Crystal record: Ag2MgI4 (P-42m)

This crystal was modelled from Ag2HgI4 (P-42m) by replacing Hg by Mg.

Structure relaxed by r2SCAN in our DFT code. Also run on that structure: the hybrid HSE06 (our DFT code). Relaxed separately: PBEsol (VASP) and the machine-learned potential PET-MAD-S 1.6.

Computing times, on virtual CPUs of a shared AMD EPYC server
Method | k-points | One run
r2SCAN (our DFT code) | 4×4×4 | 44 s on 1 CPU
PBEsol (VASP) | 4×4×4 | not given
TM (VASP) | 4×4×4 | not given
HSE06 (our DFT code) | 3×3×3 | 30 s on 2 CPUs
DD-PBE0 (VASP) | 3×3×3 | not given
PET-MAD-S 1.6 | n/a | under 1 s on 1 CPU
One run is the wall time to compute the 7-atom cell from scratch, at fixed geometry with those k-points, plus any analysis of its bands, orbitals and charges, which differs between methods. One run of DD-PBE0 (VASP) leaves out the run for its permittivity.

Spin-orbit coupling is left out of the properties listed below, though the crystal holds I. The formation energy's elemental references include the I2 molecule.

The crystal is tetragonal, P-42m (No. 111), with a = 6.527 Å, c = 6.225 Å. Its sites are Ag 2e (0, 1/2, 0); I 4n (0.246, 0.246, 0.732); Mg 1b (1/2, 1/2, 1/2). Mg has 4 I at 2.75 Å; Ag has 4 I at 2.85 Å.

Property | r2SCAN | HSE06 | PBEsol | PET-MAD-S 1.6
Band gap (eV) | 2.82 | 3.40 | 2.17 | n/a
Formation energy (eV/atom) | −0.821 | n/a | −0.714 | −0.818
Volume per atom (Å³) | 37.88 | n/a | 35.68 | 37.85
Mean static permittivity | 5.9 | n/a | 6.3 | n/a
Bulk modulus (GPa) | n/a | n/a | 16 | 15
Harmonic-mean electron mass (m_e) | 0.267 | n/a | 0.229 | n/a
Harmonic-mean hole mass (m_e) | 0.72 | n/a | 0.59 | n/a
Mean electronic permittivity | 3.94 | n/a | 4.56 | n/a
Shear modulus (GPa) | n/a | n/a | 6 | 5

In r2SCAN the gap is direct; the valence edge is mainly I p and Ag d. The tight-binding model GFN1-xTB disagrees on the harmonic-mean hole mass, giving 0.92 m_e. Local-orbital optB88-vdW in the program CP2K has no result, as it failed a test of convergence.

At 0 K, r2SCAN finds no imaginary vibration at the zone centre.